Crystal record: GeBi2Se2Te2 (R-3m)

The starting structure is that of GeSb2Te4 (R-3m), with Sb replaced by Bi and half of the Te replaced by Se in one ordered arrangement.

Method
The geometry is from PBEsol (420 eV cutoff) under symmetry constraints. Values from the machine-learned potential PET-OMat-S follow a separate relaxation.

Computing times, on virtual CPUs of a shared Intel Xeon (Granite Rapids) server
Method | k-points | One run
PBEsol | 10×10×10 | 2.2 min on 2 CPUs
r2SCAN | 10×10×10 | 3.8 min on 1 CPU
PET-OMat-S | n/a | under 1 s on 1 CPU
One run is the wall time to compute the 7-atom cell from scratch, at fixed geometry with those k-points, plus any analysis of its bands, orbitals and charges, which differs between methods.

The density of states is a broadened average over interpolated bands, and can be 20% or more from the value at the Fermi level itself. The orbitals' densities at the program's own Fermi level add up to more than the PBEsol density of states. Two such values in three are over 10% too low, and some by half.

Structure
The crystal is trigonal (R-3m). Its primitive cell in fractional coordinates:
a, b, c = 4.136, 4.136, 13.271 Å; α, β, γ = 98.96°, 90°, 120°
Ge 0 0 0
Se 0.7032 0.4064 0.1096
Se 0.2968 0.5936 0.8904
Te 0.5805 0.1611 0.7416
Te 0.4195 0.8389 0.2584
Bi 0.8665 0.733 0.5995
Bi 0.1335 0.267 0.4005

Properties
Formation energy (eV/atom): PBEsol gives −0.079, PET-OMat-S gives −0.048
Volume per atom (Å³): PBEsol gives 27.63, PET-OMat-S gives 28.84
Bulk modulus (GPa): PET-OMat-S gives 49
Density of states at E_F (states/eV per atom): PBEsol gives 0.15
Highest phonon at Γ (cm⁻¹): PBEsol gives 162, PET-OMat-S gives 165

It has no band gap in PBEsol.

Stability
At 0 K, PBEsol finds no imaginary vibration at the zone centre.